Relaxed structures from a DFT study of S on Si's site in Si (Fd-3m)

They can include metastable forms, forms that only their symmetry keeps from distorting, and reference structures, such as a clean host or a free molecule. Many lattices were held, and may come from another functional.

A supercell with the defect (1 S and 63 Si atoms, charge +2), relaxed in r2SCAN:
64
Lattice="0 0 10.8796 0 -10.8796 0 10.8796 0 0" pbc="T T T"
Si 8.835 -7.476 0.647
Si 3.404 -2.045 0.647
S 0.68 -10.2 0.68
Si 6.12 -10.2 0.68
Si 3.404 -7.476 0.713
Si 0.68 -4.76 0.68
Si 6.12 -4.76 0.68
Si 8.835 -2.044 0.713
Si 4.776 -8.838 2.041
Si 2.041 -6.104 2.041
Si 10.198 -3.416 2.041
Si 7.463 -0.681 2.041
Si 10.158 -8.798 2.082
Si 7.483 -6.123 2.051
Si 4.756 -3.396 2.051
Si 2.082 -0.722 2.082
Si 3.404 -10.166 3.404
Si 8.835 -10.233 3.404
Si 0.713 -7.475 3.404
Si 6.121 -7.475 3.405
Si 3.405 -4.759 3.405
Si 8.835 -4.761 3.404
Si 0.647 -2.044 3.404
Si 6.119 -2.045 3.404
Si 2.041 -8.838 4.776
Si 7.483 -8.829 4.756
Si 4.763 -6.117 4.763
Si 10.189 -6.123 4.756
Si 2.051 -3.396 4.756
Si 7.477 -3.403 4.763
Si 4.756 -0.691 4.756
Si 10.198 -0.681 4.776
Si 0.68 -10.2 6.12
Si 6.12 -10.2 6.12
Si 3.404 -7.475 6.121
Si 8.835 -7.475 6.119
Si 0.68 -4.76 6.12
Si 6.12 -4.76 6.12
Si 3.404 -2.045 6.119
Si 8.835 -2.045 6.12
Si 4.756 -8.829 7.483
Si 10.198 -8.839 7.463
Si 2.051 -6.123 7.483
Si 7.477 -6.117 7.477
Si 4.763 -3.403 7.477
Si 10.189 -3.397 7.483
Si 2.041 -0.681 7.463
Si 7.483 -0.691 7.483
Si 3.404 -10.233 8.835
Si 8.835 -10.166 8.835
Si 0.647 -7.476 8.835
Si 6.119 -7.475 8.835
Si 3.404 -4.761 8.835
Si 8.835 -4.759 8.835
Si 0.713 -2.044 8.835
Si 6.12 -2.045 8.835
Si 2.081 -8.798 10.158
Si 7.463 -8.839 10.198
Si 4.756 -6.124 10.189
Si 10.198 -6.104 10.198
Si 2.041 -3.416 10.198
Si 7.483 -3.397 10.189
Si 4.776 -0.681 10.198
Si 10.157 -0.723 10.157

A supercell with the defect (1 S and 215 Si atoms, charge +2), relaxed in r2SCAN:
216
Lattice="0 0 16.3194 0 -16.3194 0 16.3194 0 0" pbc="T T T"
Si 14.275 -12.915 0.647
Si 3.405 -2.045 0.642
S 0.676 -15.635 0.684
Si 6.133 -15.64 0.679
Si 11.545 -15.639 0.68
Si 3.403 -12.917 0.714
Si 8.839 -12.917 0.68
Si 0.68 -10.186 0.68
Si 6.114 -10.205 0.683
Si 11.564 -10.204 0.676
Si 3.403 -7.48 0.679
Si 8.84 -7.48 0.679
Si 14.277 -7.479 0.68
Si 0.681 -4.774 0.679
Si 6.115 -4.755 0.675
Si 11.565 -4.754 0.683
Si 8.84 -2.043 0.679
Si 14.277 -2.043 0.714
Si 4.782 -14.279 2.041
Si 10.193 -14.277 2.043
Si 7.481 -11.557 2.04
Si 2.04 -11.537 2.041
Si 4.761 -8.838 2.04
Si 10.201 -8.841 2.042
Si 15.637 -8.833 2.043
Si 2.042 -6.125 2.042
Si 7.476 -6.116 2.042
Si 12.917 -6.121 2.04
Si 10.197 -3.401 2.04
Si 15.639 -3.422 2.041
Si 7.485 -0.682 2.042
Si 12.897 -0.68 2.041
Si 15.595 -14.235 2.085
Si 12.922 -11.562 2.053
Si 4.755 -3.395 2.051
Si 2.083 -0.723 2.079
Si 14.275 -15.672 3.405
Si 3.403 -15.606 3.402
Si 8.839 -15.639 3.402
Si 0.713 -12.915 3.405
Si 6.127 -12.912 3.407
Si 11.554 -12.92 3.4
Si 3.407 -10.192 3.407
Si 8.839 -10.198 3.401
Si 14.28 -10.194 3.4
Si 0.68 -7.479 3.402
Si 6.121 -7.479 3.4
Si 11.558 -7.48 3.401
Si 3.399 -4.764 3.398
Si 8.839 -4.761 3.4
Si 14.272 -4.768 3.407
Si 0.646 -2.043 3.402
Si 6.124 -2.039 3.398
Si 11.552 -2.047 3.407
Si 2.04 -14.278 4.782
Si 7.481 -14.279 4.762
Si 12.922 -14.266 4.757
Si 4.762 -11.556 4.763
Si 10.197 -11.556 4.763
Si 15.626 -11.562 4.757
Si 2.039 -8.837 4.762
Si 7.48 -8.838 4.761
Si 12.916 -8.837 4.763
Si 4.761 -6.12 4.762
Si 10.198 -6.12 4.761
Si 15.639 -6.121 4.762
Si 2.051 -3.394 4.754
Si 7.48 -3.401 4.762
Si 12.916 -3.402 4.763
Si 4.754 -0.691 4.754
Si 10.197 -0.679 4.762
Si 15.638 -0.68 4.782
Si 0.68 -15.639 6.134
Si 6.114 -15.636 6.114
Si 11.564 -15.643 6.116
Si 3.407 -12.912 6.127
Si 8.839 -12.919 6.121
Si 14.28 -12.92 6.125
Si 0.684 -10.204 6.116
Si 6.122 -10.197 6.122
Si 11.558 -10.198 6.121
Si 3.401 -7.479 6.121
Si 8.84 -7.48 6.121
Si 14.279 -7.48 6.121
Si 0.677 -4.754 6.114
Si 6.121 -4.761 6.12
Si 11.557 -4.762 6.122
Si 3.399 -2.039 6.123
Si 8.839 -2.041 6.121
Si 14.272 -2.047 6.127
Si 4.761 -14.279 7.482
Si 10.201 -14.277 7.478
Si 15.637 -14.277 7.486
Si 2.039 -11.558 7.482
Si 7.48 -11.558 7.482
Si 12.916 -11.556 7.482
Si 4.76 -8.838 7.481
Si 10.198 -8.838 7.481
Si 15.637 -8.841 7.478
Si 2.04 -6.116 7.476
Si 7.48 -6.12 7.48
Si 12.918 -6.12 7.482
Si 4.761 -3.401 7.48
Si 10.198 -3.4 7.481
Si 15.639 -3.401 7.482
Si 2.041 -0.682 7.485
Si 7.476 -0.68 7.476
Si 12.918 -0.679 7.482
Si 3.403 -15.64 8.839
Si 8.84 -15.641 8.84
Si 14.277 -15.64 8.84
Si 0.68 -12.917 8.84
Si 6.121 -12.919 8.84
Si 11.558 -12.919 8.84
Si 3.401 -10.199 8.84
Si 8.84 -10.199 8.84
Si 14.279 -10.198 8.84
Si 0.681 -7.48 8.84
Si 6.121 -7.481 8.839
Si 11.559 -7.48 8.84
Si 3.401 -4.762 8.838
Si 8.84 -4.761 8.839
Si 14.279 -4.761 8.84
Si 0.681 -2.043 8.839
Si 6.122 -2.042 8.838
Si 11.559 -2.041 8.84
Si 2.042 -14.278 10.194
Si 7.476 -14.278 10.203
Si 12.917 -14.279 10.198
Si 4.761 -11.558 10.199
Si 10.198 -11.558 10.199
Si 15.639 -11.557 10.198
Si 2.04 -8.843 10.203
Si 7.48 -8.839 10.2
Si 12.918 -8.838 10.199
Si 4.761 -6.122 10.198
Si 10.199 -6.12 10.2
Si 15.638 -6.116 10.203
Si 2.04 -3.402 10.196
Si 7.481 -3.401 10.198
Si 12.918 -3.401 10.199
Si 4.762 -0.68 10.196
Si 10.203 -0.68 10.203
Si 15.638 -0.682 10.194
Si 0.681 -15.64 11.546
Si 3.41 -2.05 11.549
Si 6.115 -15.645 11.564
Si 11.565 -15.636 11.565
Si 3.399 -12.921 11.555
Si 8.839 -12.919 11.558
Si 14.272 -12.912 11.552
Si 0.677 -10.205 11.565
Si 6.121 -10.2 11.558
Si 11.557 -10.197 11.557
Si 3.401 -7.482 11.557
Si 8.84 -7.481 11.558
Si 14.279 -7.479 11.558
Si 0.685 -4.755 11.564
Si 6.124 -4.764 11.555
Si 11.56 -4.761 11.558
Si 8.842 -2.041 11.557
Si 14.281 -2.039 11.555
Si 4.755 -14.268 12.925
Si 10.197 -14.279 12.918
Si 15.639 -14.279 12.898
Si 2.051 -11.565 12.925
Si 7.48 -11.558 12.918
Si 12.916 -11.556 12.917
Si 4.761 -8.839 12.918
Si 10.198 -8.838 12.919
Si 15.639 -8.838 12.918
Si 2.04 -6.123 12.917
Si 7.482 -6.122 12.919
Si 12.918 -6.12 12.918
Si 4.764 -3.404 12.915
Si 10.199 -3.401 12.918
Si 15.628 -3.395 12.925
Si 2.042 -0.683 12.895
Si 7.483 -0.68 12.917
Si 12.925 -0.691 12.925
Si 3.405 -15.677 14.275
Si 8.84 -15.64 14.277
Si 14.277 -15.605 14.277
Si 0.646 -12.917 14.277
Si 6.124 -12.921 14.28
Si 11.552 -12.912 14.272
Si 3.399 -10.197 14.28
Si 8.839 -10.199 14.279
Si 14.272 -10.192 14.272
Si 0.681 -7.48 14.277
Si 6.122 -7.482 14.278
Si 11.559 -7.479 14.279
Si 3.41 -4.77 14.27
Si 8.842 -4.762 14.278
Si 14.281 -4.764 14.28
Si 0.718 -2.045 14.275
Si 6.13 -2.05 14.27
Si 11.557 -2.039 14.28
Si 7.485 -14.278 15.638
Si 12.897 -14.278 15.64
Si 2.083 -14.24 15.596
Si 4.754 -11.565 15.628
Si 10.197 -11.558 15.64
Si 15.638 -11.537 15.64
Si 2.042 -8.834 15.638
Si 7.476 -8.843 15.639
Si 12.918 -8.837 15.64
Si 4.762 -6.123 15.639
Si 10.203 -6.117 15.639
Si 15.638 -6.126 15.638
Si 2.042 -3.425 15.637
Si 7.483 -3.402 15.639
Si 12.925 -3.394 15.629
Si 4.784 -0.683 15.637
Si 10.194 -0.682 15.638
Si 15.6 -0.723 15.596

A supercell with the defect (1 S and 63 Si atoms, charge +2), relaxed in HSE06 with r2SCAN's correction to the forces for the k-mesh:
64
Lattice="0 0 10.8634 0 -10.8634 0 10.8634 0 0" pbc="T T T"
Si 8.824 -7.466 0.643
Si 3.4 -2.042 0.645
S 0.682 -10.188 0.675
Si 6.112 -10.185 0.678
Si 3.4 -7.465 0.713
Si 0.68 -4.754 0.678
Si 6.112 -4.754 0.679
Si 8.823 -2.042 0.713
Si 4.769 -8.824 2.04
Si 2.038 -6.093 2.04
Si 7.472 -6.114 2.048
Si 4.748 -3.39 2.048
Si 10.182 -3.411 2.039
Si 7.451 -0.68 2.04
Si 10.147 -8.789 2.075
Si 2.074 -0.716 2.077
Si 3.4 -10.151 3.398
Si 8.824 -10.22 3.397
Si 0.714 -7.466 3.397
Si 6.113 -7.465 3.399
Si 3.401 -4.752 3.399
Si 8.823 -4.755 3.399
Si 0.645 -2.042 3.398
Si 6.111 -2.043 3.399
Si 7.472 -8.816 4.749
Si 10.174 -6.114 4.749
Si 2.038 -8.824 4.771
Si 4.755 -6.107 4.757
Si 2.046 -3.39 4.75
Si 7.464 -3.397 4.757
Si 4.748 -0.688 4.75
Si 10.182 -0.68 4.771
Si 0.68 -10.185 6.109
Si 6.112 -10.185 6.109
Si 3.401 -7.465 6.111
Si 8.823 -7.465 6.108
Si 0.679 -4.754 6.109
Si 6.112 -4.754 6.11
Si 3.4 -2.042 6.109
Si 8.823 -2.043 6.111
Si 4.748 -8.815 7.474
Si 10.182 -8.824 7.452
Si 2.046 -6.113 7.474
Si 7.464 -6.107 7.466
Si 4.755 -3.397 7.467
Si 10.173 -3.39 7.474
Si 2.037 -0.679 7.453
Si 7.471 -0.688 7.474
Si 3.4 -10.219 8.822
Si 8.823 -10.151 8.821
Si 0.645 -7.465 8.821
Si 6.11 -7.465 8.821
Si 3.4 -4.754 8.821
Si 8.823 -4.753 8.821
Si 0.714 -2.042 8.821
Si 6.112 -2.042 8.821
Si 2.073 -8.787 10.148
Si 10.144 -0.716 10.147
Si 7.45 -8.824 10.184
Si 4.747 -6.114 10.175
Si 10.182 -6.093 10.184
Si 2.037 -3.41 10.184
Si 7.471 -3.39 10.175
Si 4.768 -0.679 10.184

A supercell with the defect (1 S and 63 Si atoms, charge +2), relaxed in PBEsol with r2SCAN's correction to the forces for the k-mesh:
64
Lattice="0 0 10.8716 0 -10.8716 0 10.8716 0 0" pbc="T T T"
Si 8.831 -7.472 0.644
Si 3.402 -2.043 0.644
S 0.679 -10.193 0.679
Si 6.115 -10.193 0.679
Si 3.401 -7.472 0.713
Si 0.68 -4.757 0.679
Si 6.116 -4.757 0.678
Si 8.83 -2.043 0.713
Si 4.773 -8.83 2.041
Si 2.039 -6.096 2.041
Si 7.478 -6.119 2.05
Si 10.19 -3.414 2.041
Si 7.455 -0.68 2.041
Si 10.155 -8.795 2.076
Si 4.751 -3.392 2.05
Si 2.075 -0.716 2.077
Si 3.402 -10.158 3.4
Si 8.831 -10.228 3.4
Si 0.715 -7.472 3.4
Si 6.117 -7.47 3.402
Si 3.403 -4.756 3.402
Si 8.829 -4.758 3.401
Si 0.646 -2.043 3.4
Si 6.115 -2.044 3.401
Si 2.039 -8.831 4.775
Si 7.478 -8.822 4.753
Si 4.759 -6.111 4.76
Si 10.18 -6.119 4.753
Si 2.048 -3.392 4.752
Si 7.47 -3.399 4.76
Si 4.751 -0.69 4.752
Si 10.19 -0.68 4.775
Si 0.68 -10.193 6.115
Si 6.116 -10.193 6.115
Si 3.403 -7.47 6.115
Si 8.829 -7.47 6.113
Si 0.681 -4.757 6.115
Si 6.116 -4.757 6.114
Si 3.403 -2.045 6.113
Si 8.829 -2.044 6.115
Si 4.75 -8.821 7.48
Si 10.19 -8.831 7.457
Si 2.048 -6.119 7.48
Si 7.47 -6.111 7.472
Si 4.759 -3.4 7.472
Si 10.18 -3.392 7.48
Si 2.039 -0.68 7.457
Si 7.478 -0.69 7.48
Si 3.401 -10.228 8.829
Si 8.83 -10.158 8.829
Si 0.646 -7.472 8.829
Si 6.115 -7.47 8.827
Si 3.403 -4.759 8.827
Si 8.829 -4.756 8.827
Si 0.715 -2.043 8.829
Si 6.118 -2.044 8.827
Si 2.074 -8.795 10.156
Si 7.455 -8.831 10.192
Si 4.751 -6.12 10.182
Si 10.19 -6.097 10.191
Si 2.039 -3.415 10.191
Si 7.478 -3.392 10.182
Si 4.773 -0.681 10.191
Si 10.153 -0.716 10.155
